Relaxed structures: Ga3Al2P3As2

In Ga3Al2P3As2, every P atom was replaced by N or Sb. Each began in the structure of Ga3Al2P3As2, and the atoms and the lattice relaxed within its symmetry.

Ga3Al2P3As2 (R3m), relaxed in LDA (VASP):
{"group": "R3m", "cell": {"a": 3.888, "c": 47.654}, "sites": [["Al", "3a", 0, 0, 0], ["Al", "3a", 0, 0, 0.1991], ["As", "3a", 0, 0, 0.0512], ["As", "3a", 0, 0, 0.6487], ["Ga", "3a", 0, 0, 0.4026], ["Ga", "3a", 0, 0, 0.5977], ["Ga", "3a", 0, 0, 0.8006], ["P", "3a", 0, 0, 0.2486], ["P", "3a", 0, 0, 0.4515], ["P", "3a", 0, 0, 0.8499]]}

Ga3Al2N3As2 (R3m), relaxed in LDA (VASP):
{"group": "R3m", "cell": {"a": 3.403, "c": 43.982}, "sites": [["Al", "3a", 0, 0, 0.001], ["Al", "3a", 0, 0, 0.1958], ["As", "3a", 0, 0, 0.0557], ["As", "3a", 0, 0, 0.6398], ["Ga", "3a", 0, 0, 0.4167], ["Ga", "3a", 0, 0, 0.5846], ["Ga", "3a", 0, 0, 0.8065], ["N", "3a", 0, 0, 0.2387], ["N", "3a", 0, 0, 0.4603], ["N", "3a", 0, 0, 0.8508]]}

Ga3Al2Sb3As2 (R3m), relaxed in LDA (VASP):
{"group": "R3m", "cell": {"a": 4.179, "c": 51.145}, "sites": [["Al", "3a", 0, 0, 0.7984], ["Al", "3a", 0, 0, 0], ["As", "3a", 0, 0, 0.3473], ["As", "3a", 0, 0, 0.9521], ["Ga", "3a", 0, 0, 0.2019], ["Ga", "3a", 0, 0, 0.395], ["Ga", "3a", 0, 0, 0.6046], ["Sb", "3a", 0, 0, 0.1507], ["Sb", "3a", 0, 0, 0.5533], ["Sb", "3a", 0, 0, 0.7467]]}
